Relaxed structures: Bi2FeAlO6

One point defect at a time was put into Bi2FeAlO6: O vacancy (3-fold site); Bi vacancy (site 1 of 2); F interstitial. The perfect cell has 30 atoms. Its lattice was held, and the atoms relaxed.

A neutral O vacancy (3-fold site) in Bi2FeAlO6 (R3), 30-atom cell, spin-polarized, relaxed in PBE (VASP):
29
Lattice="-5.5396 0 0 -2.7698 -4.7974 0 0 0 13.8509" pbc="T T T"
Bi -2.757 -4.751 0.05
Al -5.516 -3.156 0.724
O -4.323 -4.278 1.678
O -7.083 -3.611 1.669
O -5.152 -1.559 1.69
Bi -2.776 -1.547 2.229
Fe -2.762 -4.722 3.121
O -3.155 -2.997 3.984
O -1.281 -1.146 4.1
O -3.835 -0.468 4.098
Bi -5.57 -3.112 4.466
Al -2.774 -1.587 5.312
O -7.14 -2.822 6.144
O -4.34 -2.095 6.234
O -2.408 -0.059 6.47
Bi -5.499 -0.098 6.563
Fe -5.673 -3.282 7.558
O -7.515 -4.164 8.496
O -5.874 -1.729 8.705
Bi -2.554 -1.798 9.207
Al -5.375 -0.17 10.007
O -1.534 -0.384 10.595
O -2.365 -3.249 10.854
O -4.183 -1.136 10.914
Bi -5.498 -3.218 11.537
Fe -2.774 -1.593 12.398
O -6.616 -2.079 13.231
O -5.88 -4.622 13.275
O -4.072 -2.766 13.306

A neutral Bi vacancy (site 1 of 2) in Bi2FeAlO6 (R3), 30-atom cell, spin-polarized, relaxed in PBE (VASP):
29
Lattice="-5.5396 0 0 -2.7698 -4.7974 0 0 0 13.8509" pbc="T T T"
Al -5.54 -3.198 0.642
O -4.281 -4.29 1.609
O -7.114 -3.742 1.609
O -5.223 -1.563 1.609
Bi -2.77 -1.599 2.282
Fe 0 0 3.097
O -2.937 -3.149 3.97
O -1.344 -0.969 3.97
O -4.028 -0.679 3.97
Bi -5.54 -3.198 4.792
Al -2.77 -1.599 5.667
O -5.324 -4.722 6.352
O -6.966 -2.623 6.352
O -4.328 -2.25 6.352
Fe -5.54 -3.198 7.726
O -6.673 -4.244 8.684
O -4.068 -3.657 8.684
O -5.878 -1.694 8.684
Bi -2.77 -1.599 9.102
Al 0 0 9.806
O -2.426 -3.183 10.758
O -4.314 -1.104 10.758
O -1.569 -0.51 10.758
Bi -5.54 -3.198 11.321
Fe -2.77 -1.599 12.293
O -5.856 -4.695 13.193
O -4.085 -2.724 13.193
O -6.678 -2.176 13.193
Bi 0 0 13.807

A neutral F interstitial in Bi2FeAlO6 (R3), 30-atom cell, spin-polarized, relaxed in PBE (VASP):
31
Lattice="-5.5396 0 0 -2.7698 -4.7974 0 0 0 13.8509" pbc="T T T"
Bi -0.234 -0.049 0.139
F -4.181 -2.118 0.335
Al -5.733 -3.172 0.852
O -7.271 -3.843 1.7
O -4.522 -4.222 1.776
O -5.916 -1.617 1.912
Bi -2.625 -1.551 2.358
Fe -2.808 -4.78 3.258
O -3.176 -3.101 4.152
O -1.423 -1.085 4.22
O -4.006 -0.549 4.162
Bi -5.59 -3.202 4.668
Al -2.85 -1.606 5.413
O -5.28 -4.77 6.321
O -1.645 -2.735 6.339
O -4.424 -2.108 6.324
Bi -0.052 -0.022 6.798
Fe -5.602 -3.267 7.75
O -6.916 -4.456 8.56
O -3.959 -3.827 8.628
O -5.957 -1.561 8.636
Bi -2.805 -1.671 9.108
Al -5.572 -0.127 9.858
O -2.288 -3.298 10.585
O -4.338 -1.166 10.842
O -1.627 -0.6 10.803
Bi -5.49 -3.2 11.384
O -3.44 -3.206 12.299
Fe -2.691 -1.463 12.289
O -6.579 -2.195 13.199
O -5.641 -4.594 13.262
